Relaxed structures: Ru2RhPt

In Ru2RhPt, every Ru atom was replaced by Co, Cu or Mo. Each began in the structure of Ru2RhPt, and the atoms and the lattice relaxed within its symmetry.

Ru2RhPt (P3m1), relaxed in PBE (SIESTA):
{"group": "P3m1", "cell": {"a": 2.742, "c": 17.705}, "sites": [["Pt", "1b", "1/3", "2/3", 0.0682], ["Pt", "1b", "1/3", "2/3", 0.8075], ["Rh", "1b", "1/3", "2/3", 0.5595], ["Rh", "1c", "2/3", "1/3", 0.9377], ["Ru", "1b", "1/3", "2/3", 0.3152], ["Ru", "1c", "2/3", "1/3", 0.1968], ["Ru", "1c", "2/3", "1/3", 0.4348], ["Ru", "1c", "2/3", "1/3", 0.6804]]}

Co2RhPt (P3m1), spin-polarized, relaxed in PBE (SIESTA):
{"group": "P3m1", "cell": {"a": 2.677, "c": 17.037}, "sites": [["Co", "1b", "1/3", "2/3", 0.3169], ["Co", "1c", "2/3", "1/3", 0.2047], ["Co", "1c", "2/3", "1/3", 0.4303], ["Co", "1c", "2/3", "1/3", 0.6752], ["Pt", "1b", "1/3", "2/3", 0.0786], ["Pt", "1b", "1/3", "2/3", 0.8011], ["Rh", "1b", "1/3", "2/3", 0.5534], ["Rh", "1c", "2/3", "1/3", 0.9397]]}

Cu2RhPt (P3m1), spin-polarized, relaxed in PBEsol (GPAW):
{"group": "P3m1", "cell": {"a": 2.661, "c": 17.189}, "sites": [["Cu", "1b", "1/3", "2/3", 0.3161], ["Cu", "1c", "2/3", "1/3", 0.2004], ["Cu", "1c", "2/3", "1/3", 0.4321], ["Cu", "1c", "2/3", "1/3", 0.6782], ["Pt", "1b", "1/3", "2/3", 0.0738], ["Pt", "1b", "1/3", "2/3", 0.8051], ["Rh", "1b", "1/3", "2/3", 0.5551], ["Rh", "1c", "2/3", "1/3", 0.9393]]}

Cu2RhPt (P3m1), spin-polarized, relaxed in PBE (SIESTA):
{"group": "P3m1", "cell": {"a": 2.69, "c": 17.473}, "sites": [["Cu", "1b", "1/3", "2/3", 0.3159], ["Cu", "1c", "2/3", "1/3", 0.1999], ["Cu", "1c", "2/3", "1/3", 0.4321], ["Cu", "1c", "2/3", "1/3", 0.6786], ["Pt", "1b", "1/3", "2/3", 0.0735], ["Pt", "1b", "1/3", "2/3", 0.8054], ["Rh", "1b", "1/3", "2/3", 0.5553], ["Rh", "1c", "2/3", "1/3", 0.9393]]}

Mo2RhPt (P3m1), unstable to distortion according to a learned potential, relaxed in PBE (SIESTA):
{"group": "P3m1", "cell": {"a": 2.782, "c": 18.358}, "sites": [["Mo", "1b", "1/3", "2/3", 0.314], ["Mo", "1c", "2/3", "1/3", 0.1806], ["Mo", "1c", "2/3", "1/3", 0.4464], ["Mo", "1c", "2/3", "1/3", 0.6882], ["Pt", "1b", "1/3", "2/3", 0.0604], ["Pt", "1b", "1/3", "2/3", 0.808], ["Rh", "1b", "1/3", "2/3", 0.5682], ["Rh", "1c", "2/3", "1/3", 0.9342]]}

Co2RhPt (P3m1), held on the lattice of Ru2RhPt, spin-polarized, relaxed in PBEsol (GPAW):
{"group": "P3m1", "cell": {"a": 2.706, "c": 17.486}, "sites": [["Co", "1b", "1/3", "2/3", 0.3166], ["Co", "1c", "2/3", "1/3", 0.2042], ["Co", "1c", "2/3", "1/3", 0.431], ["Co", "1c", "2/3", "1/3", 0.6755], ["Pt", "1b", "1/3", "2/3", 0.0782], ["Pt", "1b", "1/3", "2/3", 0.8011], ["Rh", "1b", "1/3", "2/3", 0.554], ["Rh", "1c", "2/3", "1/3", 0.9395]]}

Co2RhPt (P3m1), held on the lattice of Ru2RhPt, spin-polarized, relaxed in PBE (SIESTA):
{"group": "P3m1", "cell": {"a": 2.742, "c": 17.705}, "sites": [["Co", "1b", "1/3", "2/3", 0.3168], ["Co", "1c", "2/3", "1/3", 0.2045], ["Co", "1c", "2/3", "1/3", 0.4305], ["Co", "1c", "2/3", "1/3", 0.6753], ["Pt", "1b", "1/3", "2/3", 0.0788], ["Pt", "1b", "1/3", "2/3", 0.8008], ["Rh", "1b", "1/3", "2/3", 0.5537], ["Rh", "1c", "2/3", "1/3", 0.9396]]}
